Relaxed structures: BaSrF2

Biaxial strain was applied to BaSrF2 in the (0001) plane. Positive strain is tensile. Indices refer to the conventional cell of the ordered crystal (R-3m). The atoms and the rest of the lattice relaxed, so that the only stress is the imposed one.

BaSrF2 (R-3m), relaxed in optB86b-vdW (VASP):
{"group": "R-3m", "cell": {"a": 4.412, "c": 19.922}, "sites": [["Ba", "3a", 0, 0, 0], ["F", "6c", 0, 0, 0.3776], ["Sr", "3b", 0, 0, 0.5]]}

BaSrF2 (R-3m), relaxed in r2SCAN-L (VASP):
{"group": "R-3m", "cell": {"a": 4.418, "c": 19.942}, "sites": [["Ba", "3a", 0, 0, 0], ["F", "6c", 0, 0, 0.3776], ["Sr", "3b", 0, 0, 0.5]]}

BaSrF2 (R-3m), relaxed in HSE06 (our DFT code):
{"group": "R-3m", "cell": {"a": 4.455, "c": 20.015}, "sites": [["Ba", "3a", 0, 0, 0], ["F", "6c", 0, 0, 0.3781], ["Sr", "3b", 0, 0, 0.5]]}

BaSrF2 (R-3m), relaxed in HSE12s (our DFT code):
{"group": "R-3m", "cell": {"a": 4.443, "c": 19.921}, "sites": [["Ba", "3a", 0, 0, 0], ["F", "6c", 0, 0, 0.3781], ["Sr", "3b", 0, 0, 0.5]]}

BaSrF2 (R-3m), relaxed in BLYP (SIESTA):
{"group": "R-3m", "cell": {"a": 4.455, "c": 20.595}, "sites": [["Ba", "3a", 0, 0, 0], ["F", "6c", 0, 0, 0.3791], ["Sr", "3b", 0, 0, 0.5]]}

BaSrF2 (R-3m), -1.5% biaxial strain in the (0001) plane, relaxed in r2SCAN (our DFT code):
{"group": "R-3m", "cell": {"a": 4.382, "c": 20.104}, "sites": [["Ba", "3a", 0, 0, 0], ["F", "6c", 0, 0, 0.3786], ["Sr", "3b", 0, 0, 0.5]]}

BaSrF2 (R-3m), -1.5% biaxial strain in the (0001) plane, relaxed in PBEsol (our DFT code):
{"group": "R-3m", "cell": {"a": 4.321, "c": 19.991}, "sites": [["Ba", "3a", 0, 0, 0], ["F", "6c", 0, 0, 0.3791], ["Sr", "3b", 0, 0, 0.5]]}

BaSrF2 (R-3m), -1.5% biaxial strain in the (0001) plane, relaxed in optB86b-vdW (VASP):
{"group": "R-3m", "cell": {"a": 4.346, "c": 20.157}, "sites": [["Ba", "3a", 0, 0, 0], ["F", "6c", 0, 0, 0.3787], ["Sr", "3b", 0, 0, 0.5]]}

BaSrF2 (R-3m), -1.5% biaxial strain in the (0001) plane, relaxed in r2SCAN-L (VASP):
{"group": "R-3m", "cell": {"a": 4.352, "c": 20.161}, "sites": [["Ba", "3a", 0, 0, 0], ["F", "6c", 0, 0, 0.3785], ["Sr", "3b", 0, 0, 0.5]]}

BaSrF2 (R-3m), -1.5% biaxial strain in the (0001) plane, relaxed in r2SCAN+SOC (our DFT code):
{"group": "R-3m", "cell": {"a": 4.382, "c": 20.1}, "sites": [["Ba", "3a", 0, 0, 0], ["F", "6c", 0, 0, 0.3786], ["Sr", "3b", 0, 0, 0.5]]}

BaSrF2 (R-3m), -1.5% biaxial strain in the (0001) plane, relaxed in HSE06 (our DFT code):
{"group": "R-3m", "cell": {"a": 4.389, "c": 20.232}, "sites": [["Ba", "3a", 0, 0, 0], ["F", "6c", 0, 0, 0.379], ["Sr", "3b", 0, 0, 0.5]]}

BaSrF2 (R-3m), -1.5% biaxial strain in the (0001) plane, relaxed in HSE12s (our DFT code):
{"group": "R-3m", "cell": {"a": 4.376, "c": 20.135}, "sites": [["Ba", "3a", 0, 0, 0], ["F", "6c", 0, 0, 0.3789], ["Sr", "3b", 0, 0, 0.5]]}

BaSrF2 (R-3m), -1.5% biaxial strain in the (0001) plane, relaxed in BLYP (SIESTA):
{"group": "R-3m", "cell": {"a": 4.388, "c": 20.843}, "sites": [["Ba", "3a", 0, 0, 0], ["F", "6c", 0, 0, 0.38], ["Sr", "3b", 0, 0, 0.5]]}

BaSrF2 (R-3m), +1.5% biaxial strain in the (0001) plane, relaxed in r2SCAN (our DFT code):
{"group": "R-3m", "cell": {"a": 4.516, "c": 19.672}, "sites": [["Ba", "3a", 0, 0, 0], ["F", "6c", 0, 0, 0.3767], ["Sr", "3b", 0, 0, 0.5]]}

BaSrF2 (R-3m), +1.5% biaxial strain in the (0001) plane, relaxed in PBEsol (our DFT code):
{"group": "R-3m", "cell": {"a": 4.453, "c": 19.554}, "sites": [["Ba", "3a", 0, 0, 0], ["F", "6c", 0, 0, 0.3771], ["Sr", "3b", 0, 0, 0.5]]}

BaSrF2 (R-3m), +1.5% biaxial strain in the (0001) plane, relaxed in optB86b-vdW (VASP):
{"group": "R-3m", "cell": {"a": 4.479, "c": 19.696}, "sites": [["Ba", "3a", 0, 0, 0], ["F", "6c", 0, 0, 0.3765], ["Sr", "3b", 0, 0, 0.5]]}

BaSrF2 (R-3m), +1.5% biaxial strain in the (0001) plane, relaxed in r2SCAN-L (VASP):
{"group": "R-3m", "cell": {"a": 4.484, "c": 19.728}, "sites": [["Ba", "3a", 0, 0, 0], ["F", "6c", 0, 0, 0.3766], ["Sr", "3b", 0, 0, 0.5]]}

BaSrF2 (R-3m), +1.5% biaxial strain in the (0001) plane, relaxed in r2SCAN+SOC (our DFT code):
{"group": "R-3m", "cell": {"a": 4.516, "c": 19.669}, "sites": [["Ba", "3a", 0, 0, 0], ["F", "6c", 0, 0, 0.3767], ["Sr", "3b", 0, 0, 0.5]]}

BaSrF2 (R-3m), +1.5% biaxial strain in the (0001) plane, relaxed in HSE06 (our DFT code):
{"group": "R-3m", "cell": {"a": 4.522, "c": 19.814}, "sites": [["Ba", "3a", 0, 0, 0], ["F", "6c", 0, 0, 0.3774], ["Sr", "3b", 0, 0, 0.5]]}

BaSrF2 (R-3m), +1.5% biaxial strain in the (0001) plane, relaxed in HSE12s (our DFT code):
{"group": "R-3m", "cell": {"a": 4.509, "c": 19.723}, "sites": [["Ba", "3a", 0, 0, 0], ["F", "6c", 0, 0, 0.3773], ["Sr", "3b", 0, 0, 0.5]]}

BaSrF2 (R-3m), +1.5% biaxial strain in the (0001) plane, relaxed in BLYP (SIESTA):
{"group": "R-3m", "cell": {"a": 4.522, "c": 20.362}, "sites": [["Ba", "3a", 0, 0, 0], ["F", "6c", 0, 0, 0.3782], ["Sr", "3b", 0, 0, 0.5]]}

BaSrF2 (R-3m), +3% biaxial strain in the (0001) plane, relaxed in r2SCAN (our DFT code):
{"group": "R-3m", "cell": {"a": 4.582, "c": 19.478}, "sites": [["Ba", "3a", 0, 0, 0], ["F", "6c", 0, 0, 0.3759], ["Sr", "3b", 0, 0, 0.5]]}

BaSrF2 (R-3m), +3% biaxial strain in the (0001) plane, relaxed in PBEsol (our DFT code):
{"group": "R-3m", "cell": {"a": 4.519, "c": 19.355}, "sites": [["Ba", "3a", 0, 0, 0], ["F", "6c", 0, 0, 0.3763], ["Sr", "3b", 0, 0, 0.5]]}

BaSrF2 (R-3m), +3% biaxial strain in the (0001) plane, relaxed in optB86b-vdW (VASP):
{"group": "R-3m", "cell": {"a": 4.545, "c": 19.485}, "sites": [["Ba", "3a", 0, 0, 0], ["F", "6c", 0, 0, 0.3755], ["Sr", "3b", 0, 0, 0.5]]}

BaSrF2 (R-3m), +3% biaxial strain in the (0001) plane, relaxed in r2SCAN-L (VASP):
{"group": "R-3m", "cell": {"a": 4.551, "c": 19.529}, "sites": [["Ba", "3a", 0, 0, 0], ["F", "6c", 0, 0, 0.3757], ["Sr", "3b", 0, 0, 0.5]]}

BaSrF2 (R-3m), +3% biaxial strain in the (0001) plane, relaxed in r2SCAN+SOC (our DFT code):
{"group": "R-3m", "cell": {"a": 4.582, "c": 19.474}, "sites": [["Ba", "3a", 0, 0, 0], ["F", "6c", 0, 0, 0.3759], ["Sr", "3b", 0, 0, 0.5]]}

BaSrF2 (R-3m), +3% biaxial strain in the (0001) plane, relaxed in HSE06 (our DFT code):
{"group": "R-3m", "cell": {"a": 4.589, "c": 19.627}, "sites": [["Ba", "3a", 0, 0, 0], ["F", "6c", 0, 0, 0.3767], ["Sr", "3b", 0, 0, 0.5]]}

BaSrF2 (R-3m), +3% biaxial strain in the (0001) plane, relaxed in HSE12s (our DFT code):
{"group": "R-3m", "cell": {"a": 4.576, "c": 19.539}, "sites": [["Ba", "3a", 0, 0, 0], ["F", "6c", 0, 0, 0.3766], ["Sr", "3b", 0, 0, 0.5]]}

BaSrF2 (R-3m), +3% biaxial strain in the (0001) plane, relaxed in BLYP (SIESTA):
{"group": "R-3m", "cell": {"a": 4.589, "c": 20.136}, "sites": [["Ba", "3a", 0, 0, 0], ["F", "6c", 0, 0, 0.3773], ["Sr", "3b", 0, 0, 0.5]]}

BaSrF2 (R-3m), +3% biaxial strain in the (0001) plane, other dimensions held, relaxed in r2SCAN (our DFT code):
{"group": "R-3m", "cell": {"a": 4.582, "c": 19.881}, "sites": [["Ba", "3a", 0, 0, 0], ["F", "6c", 0, 0, 0.3772], ["Sr", "3b", 0, 0, 0.5]]}

BaSrF2 (R-3m), +3% biaxial strain in the (0001) plane, other dimensions held, relaxed in PBEsol (our DFT code):
{"group": "R-3m", "cell": {"a": 4.519, "c": 19.766}, "sites": [["Ba", "3a", 0, 0, 0], ["F", "6c", 0, 0, 0.3776], ["Sr", "3b", 0, 0, 0.5]]}

BaSrF2 (R-3m), +3% biaxial strain in the (0001) plane, other dimensions held, relaxed in optB86b-vdW (VASP):
{"group": "R-3m", "cell": {"a": 4.545, "c": 19.921}, "sites": [["Ba", "3a", 0, 0, 0], ["F", "6c", 0, 0, 0.3769], ["Sr", "3b", 0, 0, 0.5]]}

BaSrF2 (R-3m), +3% biaxial strain in the (0001) plane, other dimensions held, relaxed in r2SCAN-L (VASP):
{"group": "R-3m", "cell": {"a": 4.551, "c": 19.941}, "sites": [["Ba", "3a", 0, 0, 0], ["F", "6c", 0, 0, 0.377], ["Sr", "3b", 0, 0, 0.5]]}

BaSrF2 (R-3m), +3% biaxial strain in the (0001) plane, other dimensions held, relaxed in r2SCAN+SOC (our DFT code):
{"group": "R-3m", "cell": {"a": 4.582, "c": 19.877}, "sites": [["Ba", "3a", 0, 0, 0], ["F", "6c", 0, 0, 0.3771], ["Sr", "3b", 0, 0, 0.5]]}

BaSrF2 (R-3m), +3% biaxial strain in the (0001) plane, other dimensions held, relaxed in HSE06 (our DFT code):
{"group": "R-3m", "cell": {"a": 4.589, "c": 20.015}, "sites": [["Ba", "3a", 0, 0, 0], ["F", "6c", 0, 0, 0.3778], ["Sr", "3b", 0, 0, 0.5]]}

BaSrF2 (R-3m), +3% biaxial strain in the (0001) plane, other dimensions held, relaxed in HSE12s (our DFT code):
{"group": "R-3m", "cell": {"a": 4.576, "c": 19.922}, "sites": [["Ba", "3a", 0, 0, 0], ["F", "6c", 0, 0, 0.3778], ["Sr", "3b", 0, 0, 0.5]]}

BaSrF2 (R-3m), +3% biaxial strain in the (0001) plane, other dimensions held, relaxed in BLYP (SIESTA):
{"group": "R-3m", "cell": {"a": 4.589, "c": 20.596}, "sites": [["Ba", "3a", 0, 0, 0], ["F", "6c", 0, 0, 0.3784], ["Sr", "3b", 0, 0, 0.5]]}
